Ta4Sb2AsP (P-3m1)

This crystal was modelled from Hf4Sb2AsP (P-3m1) by replacing Hf by Ta.

Method
The geometry is from r2SCAN (our DFT code, 500 eV cutoff) under symmetry constraints. Values from the hybrid HSE06 (our DFT code) and PBEsol (our DFT code) follow a separate relaxation.

Computing times, on virtual CPUs of a shared Intel Xeon server
Method | k-points | One run
r2SCAN (our DFT code) | 11×11×3 | 2.3 min on 1 CPU
PBEsol (our DFT code) | 11×11×3 | 1.8 min on 1 CPU
OFR2 (VASP) | 11×11×3 | not given
r2SCAN+SOC (our DFT code) | 11×11×3 | 2.5 min on 2 CPUs
HISS (our DFT code) | 9×9×3 | 80 s on 6 CPUs
HSE06 (our DFT code) | 9×9×3 | 87 s on 6 CPUs
HSE06 (VASP) | 12×12×4 | not given
One run is the wall time to compute the 8-atom cell from scratch, at fixed geometry with those k-points, plus any analysis of its bands, orbitals and charges, which differs between methods. HSE06 (VASP) takes its exact exchange from every second k-point along each axis.

A machine-learned potential finds that this structure, once disturbed, distorts and gains at least 173 meV per atom. The formation energy's elemental references include orthorhombic P. HSE06 tends to make a metal's bands too wide and its moments too large, so a GGA is often nearer to measurement. The density of states is a broadened average over interpolated bands, and can be 20% or more from the value at the Fermi level itself.

Structure
data_Ta4Sb2AsP
_symmetry_space_group_name_H-M 'P-3m1'
_symmetry_Int_Tables_number 164
_cell_length_a 3.856
_cell_length_b 3.856
_cell_length_c 12.037
_cell_angle_alpha 90
_cell_angle_beta 90
_cell_angle_gamma 120
loop_
_atom_site_label
_atom_site_fract_x
_atom_site_fract_y
_atom_site_fract_z
P1 0 0 0.5
As1 0 0 0
Sb1 0.6667 0.3333 0.2527
Ta1 0.3333 0.6667 0.1005
Ta2 0.3333 0.6667 0.409

Properties
Property | Method and value
Formation energy (eV/atom) | r2SCAN gives −0.190, HSE06 gives −0.242, PBEsol gives −0.188
Volume per atom (Å³) | r2SCAN gives 19.37, HSE06 gives 19.20, PBEsol gives 18.95
Bulk modulus (GPa) | r2SCAN gives 146, PBEsol gives 155
Density of states at E_F (states/eV per atom) | r2SCAN gives 0.51, HSE06 gives 0.33, PBEsol gives 0.54

It has no band gap in r2SCAN, and the states at the Fermi level are mainly Ta d. It has none in HISS or HSE06 either. The hybrid HISS in our DFT code disagrees on the density of states at E_F, giving 0.10 states/eV per atom.

Stability
At 0 K, PBEsol finds no imaginary vibration at the zone centre, though the machine-learned potential SevenNet-0 finds it unstable, with imaginary vibration in a supercell of 32 atoms (down to 76i cm⁻¹).